Computed properties of ZrVZn (Imma)

This crystal was built from ZrMo2 (Fd-3m) by replacing Mo by V, then replacing 50% of the V by Zn in an ordered pattern.

Method
Structure relaxed by PBE in the program VASP. Also run on that structure: r2SCAN (GPAW). Relaxed separately: the machine-learned potential PET-OMat-S.

Computing times, on virtual CPUs of a shared server
Method | k-points | One run
PBE (VASP) | 9×9×9 | not given
r2SCAN (GPAW) | 9×9×9 | 7.5 min on 8 CPUs
PET-OMat-S | n/a | under 1 s on 1 CPU
One run is the wall time to compute the 6-atom cell from scratch, at fixed geometry with those k-points, plus any analysis of its bands, orbitals and charges, which differs between methods.

The density of states is a broadened average over interpolated bands, and can be 20% or more from the value at the Fermi level itself.

Structure
The crystal is orthorhombic (Imma). Its primitive cell in JSON:
{"lattice_angstrom": [[0.0, 3.8235, 3.8235], [3.8334, 0.1864, 3.6372], [3.8334, 3.6372, 0.1864]], "species": ["Zr", "Zr", "V", "V", "Zn", "Zn"], "fractional": [[0.7607, 0.7393, 0.7393], [0.4893, 0.5107, 0.5107], [0.125, 0.625, 0.125], [0.125, 0.125, 0.625], [0.625, 0.125, 0.125], [0.125, 0.125, 0.125]]}

Properties
Property | PBE | PET-OMat-S | r2SCAN
Formation energy (eV/atom) | −0.099 | −0.101 | n/a
Volume per atom (Å³) | 16.86 | 16.88 | n/a
Bulk modulus (GPa) | n/a | 115 | n/a
Density of states within 0.4 eV of E_F (states/eV per atom) | 1.14 | n/a | 1.04

It has no band gap in PBE, and the states at the Fermi level are mainly V d and Zr d.

Stability
At 0 K, PET-OMat-S finds no imaginary vibration in a supercell of 48 atoms.